Crystal record: Zr2V2CN (P2/m)

Zr2V2CN was derived from Zr2Mo2CN (P2/m; itself made from Ta2N by substitution) by replacing Mo by V.

PBEsol: plane-wave DFT, gave the structure
HSE06: hybrid DFT, relaxed for itself

Computing times, on virtual CPUs of a shared AMD EPYC server
Method | k-points | One run
PBEsol | 8×12×7 | 55 s on 1 CPU
r2SCAN+D3(BJ) | 8×12×7 | 33 s on 1 CPU
HSE06 | 7×10×6 | 53 s on 4 CPUs
HSEsol | 7×10×6 | 49 s on 4 CPUs
One run is the wall time to compute the 6-atom cell from scratch, at fixed geometry with those k-points, plus any analysis of its bands, orbitals and charges, which differs between methods.

The formation energy's elemental references include diamond-cubic C. The plasma energy is the unscreened one, from the bands' slopes on the Fermi surface, which was sampled on a fine grid of its own, and not on the k-mesh. It is not the plasmon's energy, which is shifted by transitions between bands. Among metals that have been measured, Drude fits to optical data mostly come within 10% of such values for simple and noble metals. They are up to about 40% lower for transition metals and their compounds, and lower still for strongly correlated ones. The mean over directions is a root mean square. The resistivity is only the part that phonons cause in a perfect, ordered crystal, by the Boltzmann equation with harmonic phonons and no thermal expansion. In tests, half of 74 compounds measured 1.1 to 2 times r2SCAN's value, or 1.2 to 2.1 times PBEsol's, in part from their defects. A quarter measured more, carbides often several times as much, and a few about a third less than was computed. The mean over directions is the inverse of the mean conductivity, and is near a polycrystal's value. HSE06 tends to make a metal's bands too wide and its moments too large, so a GGA is often nearer to measurement.

Formation energy (eV/atom): PBEsol gives −0.870, HSE06 gives −0.883
Volume per atom (Å³): PBEsol gives 13.26, HSE06 gives 13.33
Resistivity from phonons at 300 K (mean over directions), in μΩ cm: PBEsol gives 39.6
Drude plasma energy (mean over directions), in eV: PBEsol gives 3.14

It has no band gap in PBEsol, and the states at the Fermi level are mainly V d and Zr d. It has none in HSE06 or HSEsol either.

At 0 K, PBEsol finds no imaginary vibration in a supercell of 144 atoms.

Monoclinic, P2/m (No. 10), with a = 4.983 Å, b = 3.093 Å, c = 5.308 Å, β = 103.5°
C 1b (0, 1/2, 0)
N 1c (0, 0, 1/2)
Zr 2n (0.717, 1/2, 0.282)
V 2m (0.195, 0, 0.220)